Relaxed structures: Al6SiGe

A uniaxial stress strained Al6SiGe along [1-100]. Positive strain is tensile. The atoms and the rest of the lattice relaxed, so that the only stress is the imposed one.

Al6SiGe (P-6m2), -1.5% uniaxial strain along [1-100], relaxed in PBE (GPAW):
{"group": "Amm2", "cell": {"a": 4.776, "b": 5.743, "c": 9.702}, "sites": [["Al", "2a", 0, 0, 0.8334], ["Al", "2b", 0.5, 0, 0.1646], ["Al", "4d", 0, 0.2464, 0.5838], ["Al", "4e", 0.5, 0.2496, 0.9172], ["Ge", "2a", 0, 0, 0.3306], ["Si", "2b", 0.5, 0, 0.6695]]}

Al6SiGe (P-6m2), +1.5% uniaxial strain along [1-100], relaxed in PBE (GPAW):
{"group": "Amm2", "cell": {"a": 4.756, "b": 5.649, "c": 9.998}, "sites": [["Al", "2a", 0, 0, 0.1694], ["Al", "2b", 0.5, 0, 0.8334], ["Al", "4d", 0, 0.2488, 0.4157], ["Al", "4e", 0.5, 0.2475, 0.0827], ["Ge", "2a", 0, 0, 0.6644], ["Si", "2b", 0.5, 0, 0.3361]]}

Al6SiGe (P-6m2), +3% uniaxial strain along [1-100], relaxed in PBE (GPAW):
{"group": "Amm2", "cell": {"a": 4.719, "b": 5.615, "c": 10.146}, "sites": [["Al", "2a", 0, 0, 0.1713], ["Al", "2b", 0.5, 0, 0.8317], ["Al", "4d", 0, 0.2491, 0.4153], ["Al", "4e", 0.5, 0.2471, 0.0826], ["Ge", "2a", 0, 0, 0.6626], ["Si", "2b", 0.5, 0, 0.3387]]}

Al6SiGe (P-6m2), +3% uniaxial strain along [1-100], other dimensions held, relaxed in PBE (GPAW):
{"group": "Amm2", "cell": {"a": 4.771, "b": 5.687, "c": 10.146}, "sites": [["Al", "2a", 0, 0, 0.17], ["Al", "2b", 0.5, 0, 0.8326], ["Al", "4d", 0, 0.2487, 0.4151], ["Al", "4e", 0.5, 0.2471, 0.0826], ["Ge", "2a", 0, 0, 0.6632], ["Si", "2b", 0.5, 0, 0.3387]]}
